Relaxed structures: Si

In pure Si, every Si atom was replaced by C, Ge or Sn. Each began in the structure of Si, and the atoms and the lattice relaxed within its symmetry.

Si (I4/mmm), relaxed in PBEsol:
{"group": "I4/mmm", "cell": {"a": 6.644, "c": 3.838}, "sites": [["Si", "8h", 0.1787, 0.1787, 0]]}

C (I4/mmm), relaxed in PBEsol:
{"group": "I4/mmm", "cell": {"a": 4.356, "c": 2.499}, "sites": [["C", "8h", 0.1803, 0.1803, 0]]}

Ge (I4/mmm), relaxed in PBEsol:
{"group": "I4/mmm", "cell": {"a": 6.947, "c": 4.013}, "sites": [["Ge", "8h", 0.1787, 0.1787, 0]]}

Sn (I4/mmm), relaxed in PBEsol:
{"group": "I4/mmm", "cell": {"a": 7.996, "c": 4.63}, "sites": [["Sn", "8h", 0.1785, 0.1785, 0]]}
